Sr2Zr2TeSe5 (Amm2)

This crystal was built from Ba2Zr2SSe5 (Amm2; itself made from BaZrSe3 by substitution) by replacing Ba by Sr, then replacing S by Te.

How was it computed?
PBE: plane-wave DFT (VASP), gave the structure
MACE-MPA-0: machine-learned potential, relaxed for itself
r2SCAN: meta-GGA DFT (VASP), at the PBE geometry

Computing times, on virtual CPUs of a shared server
Method | k-points | One run
PBE (VASP) | 5×6×6 | 4.4 min on 2 CPUs
r2SCAN (VASP) | 5×6×6 | 8.5 min on 4 CPUs
MACE-MPA-0 | n/a | under 1 s on 1 CPU
One run is the wall time to compute the 10-atom cell from scratch, at fixed geometry with those k-points, plus any analysis of its bands, orbitals and charges, which differs between methods.

A machine-learned potential finds that this structure, once disturbed, distorts and gains at least 82 meV per atom. The density of states is a broadened average over interpolated bands, and can be 20% or more from the value at the Fermi level itself. The orbitals' densities at the program's own Fermi level add up to more than the PBE density of states. Two such values in three are over 10% too low, and some by half.

What does the calculation predict?
Property | PBE | MACE-MPA-0 | r2SCAN
Formation energy (eV/atom) | −1.405 | −1.417 | n/a
Volume per atom (Å³) | 30.19 | 30.52 | n/a
Density of states at E_F (states/eV per atom) | 0.21 | n/a | 0.11

It has no band gap in PBE, and the states at the Fermi level are mainly Se p and Zr d.

What is known of its stability?
At 0 K, MACE-MPA-0 finds it unstable, with imaginary vibration at the zone centre (down to 33i cm⁻¹).

Where are the atoms?
The crystal is orthorhombic, Amm2 (No. 38), with a = 6.428 Å, b = 7.073 Å, c = 13.279 Å. Its sites are Te 2a (0, 0, 0.8265); Se 4e (1/2, 0.235, 0.4324), 2b (1/2, 0, 0.1811), 4d (0, 0.262, 0.0912); Zr 4c (0.253, 0, 0.0121); Sr 2a (0, 0, 0.2873), 2b (1/2, 0, 0.6337).